Crystal record: TiRe2S3Se3 (Cm)

TiRe2S3Se3 was modelled from WMo2S3Se3 (Cm; itself made from MoS2 by substitution) by replacing W by Ti, then replacing Mo by Re.

Our DFT code relaxed the cell in r2SCAN+D3(BJ), with our DFT code's soft PAW datasets, plane waves to 500 eV, Gaussian smearing of 0.1 eV. That geometry also served for the hybrid HSE06+D3(BJ) (our DFT code). A copy was also relaxed with rVV10 (VASP).

Computing times, on virtual CPUs of a shared AMD EPYC server
Method | k-points | One run
r2SCAN+D3(BJ) (our DFT code) | 9×9×9 | 2.7 min on 2 CPUs
r2SCAN+D3(BJ) (VASP) | 9×9×9 | not given
rVV10 (VASP) | 9×9×9 | not given
r2SCAN+rVV10 (our DFT code) | 9×9×9 | 2.2 min on 2 CPUs
v2-sregTM (VASP) | 9×9×9 | not given
HSEsol+SOC (our DFT code) | 5×5×5 | 5.4 min on 12 CPUs
HSE06+D3(BJ) (our DFT code) | 9×9×9 | 2.5 min on 16 CPUs
One run is the wall time to compute the 9-atom cell from scratch, at fixed geometry with those k-points, plus any analysis of its bands, orbitals and charges, which differs between methods.

Spin-orbit coupling is left out of the properties listed below, though the crystal holds Re. The formation energy's elemental references include the S8 molecule.

Band gap (eV): r2SCAN+D3(BJ) gives 0.22, HSE06+D3(BJ) gives 0.62, rVV10 gives 0.11
Formation energy (eV/atom): r2SCAN+D3(BJ) gives −0.822, rVV10 gives −0.683
Volume per atom (Å³): r2SCAN+D3(BJ) gives 19.16, rVV10 gives 19.93
Harmonic-mean electron mass (m_e): HSE06+D3(BJ) gives 0.743

{"space_group": "Cm (No. 8)", "abc_angstrom": [12.842, 3.227, 9.823], "angles": [90, 122.09, 90], "sites": [["S", "2a", 0.2194, 0, 0.1929], ["S", "2a", 0.0029, 0, 0.2444], ["S", "2a", 0.8805, 0, 0.5286], ["Se", "2a", 0.6601, 0, 0.5808], ["Se", "2a", 0.5628, 0, 0.862], ["Se", "2a", 0.3328, 0, 0.9223], ["Re", "2a", 0.0033, 0, 0.0026], ["Re", "2a", 0.3369, 0, 0.6728], ["Ti", "2a", 0.6652, 0, 0.3276]]}